ScZr2N2 (Immm)

ScZr2N2 was built from ScTi2N2 (Immm) by replacing Ti by Zr.

Method
Our DFT code relaxed the cell in r2SCAN, with our DFT code's soft PAW datasets, plane waves to 500 eV, Gaussian smearing of 0.1 eV. A copy was also relaxed with PBEsol (our DFT code).

Computing times, on virtual CPUs of a shared AMD EPYC server
Method | k-points | One run
r2SCAN (our DFT code) | 12×12×12 | 80 s on 1 CPU
PBEsol (our DFT code) | 12×12×12 | 54 s on 1 CPU
r2SCAN-L (VASP) | 12×12×12 | not given
rSCAN (VASP) | 12×12×12 | not given
HSE06 (our DFT code) | 10×10×10 | 54 s on 6 CPUs
One run is the wall time to compute the 5-atom cell from scratch, at fixed geometry with those k-points, plus any analysis of its bands, orbitals and charges, which differs between methods.

The plasma energy is the unscreened one, from the bands' slopes on the Fermi surface, which was sampled on a fine grid of its own, and not on the k-mesh. It is not the plasmon's energy, which is shifted by transitions between bands. Among metals that have been measured, Drude fits to optical data mostly come within 10% of such values for simple and noble metals. They are up to about 40% lower for transition metals and their compounds, and lower still for strongly correlated ones. The mean over directions is a root mean square. The resistivity is only the part that phonons cause in a perfect, ordered crystal, by the Boltzmann equation with harmonic phonons and no thermal expansion. In tests, half of 74 compounds measured 1.1 to 2 times r2SCAN's value, or 1.2 to 2.1 times PBEsol's, in part from their defects. A quarter measured more, carbides often several times as much, and a few about a third less than was computed. The mean over directions is the inverse of the mean conductivity, and is near a polycrystal's value.

Structure
data_ScZr2N2
_symmetry_space_group_name_H-M 'Immm'
_symmetry_Int_Tables_number 71
_cell_length_a 3.272
_cell_length_b 4.529
_cell_length_c 9.79
_cell_angle_alpha 90
_cell_angle_beta 90
_cell_angle_gamma 90
loop_
_atom_site_label
_atom_site_fract_x
_atom_site_fract_y
_atom_site_fract_z
N1 0.5 0 0.1633
Sc1 0 0 0
Zr1 0 0 0.3192

Properties
Property | r2SCAN | PBEsol
Formation energy (eV/atom) | −1.616 | −1.603
Volume per atom (Å³) | 14.51 | 14.14
Resistivity from phonons at 300 K (mean over directions), in μΩ cm | 41.3 | 28.3
Drude plasma energy (mean over directions), in eV | 4.30 | 4.40

It has no band gap in r2SCAN, and the states at the Fermi level are mainly Zr d and Sc d. It has none in HSE06 either.

Stability
At 0 K, r2SCAN finds no imaginary vibration in a supercell of 320 atoms.